Orthorhombic NbMoC2 from first principles

NbMoC2 was modelled from WMoN2 (Pmm2; itself made from WN by substitution) by replacing W by Nb, then replacing N by C.

Structure relaxed by r2SCAN in the program VASP. Relaxed separately: PBEsol (VASP) and the machine-learned potential PET-OMat-S.

Computing times, on virtual CPUs of a shared Intel Xeon server
Method | k-points | One run
r2SCAN (VASP) | 13×13×7 | not given
r2SCAN (GPAW) | 13×13×7 | 3.4 min on 8 CPUs
PBEsol (VASP) | 13×13×7 | not given
LAK (VASP) | 13×13×7 | not given
PET-OMat-S | n/a | under 1 s on 1 CPU
One run is the wall time to compute the 4-atom cell from scratch, at fixed geometry with those k-points, plus any analysis of its bands, orbitals and charges, which differs between methods.

The formation energy's elemental references include diamond-cubic C. The Fermi velocity is from interpolated bands, which at times puts it 10 to 20% too low. The density of states is a broadened average over interpolated bands, and can be 20% or more from the value at the Fermi level itself.

The crystal is orthorhombic (Pmm2). Its primitive cell in extended XYZ format, in Å:
4
Lattice="2.9842 0 0 0 2.8463 0 0 0 5.1626" pbc="T T T"
C 1.492 0 4.344
C 0 0 1.674
Mo 0 1.423 0.013
Nb 1.492 1.423 2.574

Property | r2SCAN | PBEsol | PET-OMat-S
Formation energy (eV/atom) | −0.220 | −0.205 | −0.199
Volume per atom (Å³) | 10.96 | 10.73 | 11.05
Bulk modulus (GPa) | n/a | n/a | 308
Density of states at E_F (states/eV per atom) | 0.61 | 0.62 | n/a
Mean Fermi velocity (10⁵ m/s) | 3.7 | 3.6 | n/a

It has no band gap in r2SCAN, and the states at the Fermi level are mainly Mo d and Nb d.

At 0 K, PET-OMat-S finds no imaginary vibration in a supercell of 32 atoms.